Computed properties of Ba3SrSn2S8 (C2)

This crystal was derived from Sr2SnS4 (Ama2) by replacing 75% of the Sr by Ba in an ordered pattern.

How was it computed?
We optimised the atoms and lattice with plane-wave HSE06, keeping the symmetry. For comparison we relaxed it with r2SCAN and the machine-learned potential MACE-MPA-0.

Computing times, on virtual CPUs of a shared AMD EPYC server
Method | k-points | One run
HSE06 | 2×3×3 | 68 s on 2 CPUs
r2SCAN | 3×4×4 | 2.1 min on 1 CPU
HISS | 2×3×3 | 90 s on 2 CPUs
MACE-MPA-0 | n/a | under 1 s on 1 CPU
One run is the wall time to compute the 14-atom cell from scratch, at fixed geometry with those k-points, plus any analysis of its bands, orbitals and charges, which differs between methods. Semilocal runs correct the energies, forces and stresses of HSE06 and HISS for a coarse k-mesh, and a single run's time leaves them out.

The formation energy's elemental references include the S8 molecule. The HSE06 k-mesh is coarse, which can put its gap about 0.05 eV off.

What does the calculation predict?
Band gap (eV): HSE06 gives 3.60, r2SCAN gives 3.00
Formation energy (eV/atom): HSE06 gives −1.587, r2SCAN gives −1.691, MACE-MPA-0 gives −1.422
Volume per atom (Å³): HSE06 gives 29.90, r2SCAN gives 29.83, MACE-MPA-0 gives 30.48
Bulk modulus (GPa): MACE-MPA-0 gives 28
Harmonic-mean electron mass (m_e): r2SCAN gives 0.542
Harmonic-mean hole mass (m_e): r2SCAN gives 0.79

In HSE06 the gap is direct.

What is known of its stability?
At 0 K, HSE06 finds no imaginary vibration at the zone centre.

Where are the atoms?
data_Ba3SrSn2S8
_symmetry_space_group_name_H-M 'C2'
_symmetry_Int_Tables_number 5
_cell_length_a 10.801
_cell_length_b 7.647
_cell_length_c 10.138
_cell_angle_alpha 90
_cell_angle_beta 91.2
_cell_angle_gamma 90
loop_
_atom_site_label
_atom_site_fract_x
_atom_site_fract_y
_atom_site_fract_z
S1 0.0707 0.8257 0.2378
S2 0.0718 0.2469 0.7527
S3 0.2653 0.1521 0.0566
S4 0.2741 0.1496 0.4401
Sr1 0 0.0282 0
Ba1 0 0.9972 0.5
Ba2 0.1845 0.4627 0.2459
Sn1 0.2293 0.4685 0.753